Relaxed structures: Cr3Rh13

Hydrostatic pressure was applied to Cr3Rh13. The atoms and the lattice relaxed at each pressure.

Cr3Rh13 (Amm2), at 4 GPa, spin-polarized, relaxed in PBEsol:
{"group": "Amm2", "cell": {"a": 7.43, "b": 7.445, "c": 7.505}, "sites": [["Cr", "2a", 0, 0, 0.0069], ["Cr", "4c", 0.2565, 0, 0.7444], ["Rh", "2a", 0, 0, 0.5019], ["Rh", "2b", 0.5, 0, 0.5046], ["Rh", "2b", 0.5, 0, 0.9929], ["Rh", "4c", 0.2417, 0, 0.2445], ["Rh", "4d", 0, 0.2364, 0.7519], ["Rh", "4e", 0.5, 0.2496, 0.7474], ["Rh", "8f", 0.247, 0.2457, 0.9965]]}

Cr3Rh13 (Amm2), at 4 GPa, spin-polarized, relaxed in r2SCAN (doubtful):
{"group": "Amm2", "cell": {"a": 7.559, "b": 7.511, "c": 7.575}, "sites": [["Cr", "2a", 0, 0, 0.0083], ["Cr", "4c", 0.2572, 0, 0.7429], ["Rh", "2a", 0, 0, 0.4982], ["Rh", "2b", 0.5, 0, 0.5009], ["Rh", "2b", 0.5, 0, 0.9975], ["Rh", "4c", 0.2453, 0, 0.2462], ["Rh", "4d", 0, 0.2404, 0.7518], ["Rh", "4e", 0.5, 0.2492, 0.248], ["Rh", "8f", 0.2485, 0.2469, 0.9965]]}

Cr3Rh13 (Amm2), at 8 GPa, spin-polarized, relaxed in PBEsol (doubtful):
{"group": "Amm2", "cell": {"a": 7.405, "b": 7.419, "c": 7.464}, "sites": [["Cr", "2a", 0, 0, 0.0058], ["Cr", "4c", 0.2559, 0, 0.7447], ["Rh", "2a", 0, 0, 0.5027], ["Rh", "2b", 0.5, 0, 0.5037], ["Rh", "2b", 0.5, 0, 0.9935], ["Rh", "4c", 0.2422, 0, 0.2448], ["Rh", "4d", 0, 0.238, 0.7513], ["Rh", "4e", 0.5, 0.2494, 0.7477], ["Rh", "8f", 0.2472, 0.246, 0.9965]]}

Cr3Rh13 (Amm2), at 8 GPa, spin-polarized, relaxed in r2SCAN (doubtful):
{"group": "Amm2", "cell": {"a": 7.518, "b": 7.473, "c": 7.538}, "sites": [["Cr", "2a", 0, 0, 0.008], ["Cr", "4c", 0.257, 0, 0.7431], ["Rh", "2a", 0, 0, 0.4985], ["Rh", "2b", 0.5, 0, 0.501], ["Rh", "2b", 0.5, 0, 0.9972], ["Rh", "4c", 0.2451, 0, 0.2461], ["Rh", "4d", 0, 0.2402, 0.7518], ["Rh", "4e", 0.5, 0.2493, 0.2479], ["Rh", "8f", 0.2484, 0.2468, 0.9965]]}

Cr3Rh13 (Amm2), at 16 GPa, spin-polarized, relaxed in PBEsol (doubtful):
{"group": "Amm2", "cell": {"a": 7.341, "b": 7.362, "c": 7.405}, "sites": [["Cr", "2a", 0, 0, 0.0048], ["Cr", "4c", 0.2555, 0, 0.745], ["Rh", "2a", 0, 0, 0.5029], ["Rh", "2b", 0.5, 0, 0.504], ["Rh", "2b", 0.5, 0, 0.9932], ["Rh", "4c", 0.2419, 0, 0.2447], ["Rh", "4d", 0, 0.2374, 0.7515], ["Rh", "4e", 0.5, 0.2493, 0.7477], ["Rh", "8f", 0.2471, 0.2459, 0.9965]]}

Cr3Rh13 (Amm2), at 16 GPa, spin-polarized, relaxed in r2SCAN (doubtful):
{"group": "Amm2", "cell": {"a": 7.444, "b": 7.408, "c": 7.473}, "sites": [["Cr", "2a", 0, 0, 0.0071], ["Cr", "4c", 0.2565, 0, 0.7436], ["Rh", "2a", 0, 0, 0.4988], ["Rh", "2b", 0.5, 0, 0.5012], ["Rh", "2b", 0.5, 0, 0.9966], ["Rh", "4c", 0.2449, 0, 0.246], ["Rh", "4d", 0, 0.2398, 0.7518], ["Rh", "4e", 0.5, 0.2497, 0.2478], ["Rh", "8f", 0.2483, 0.2466, 0.9966]]}
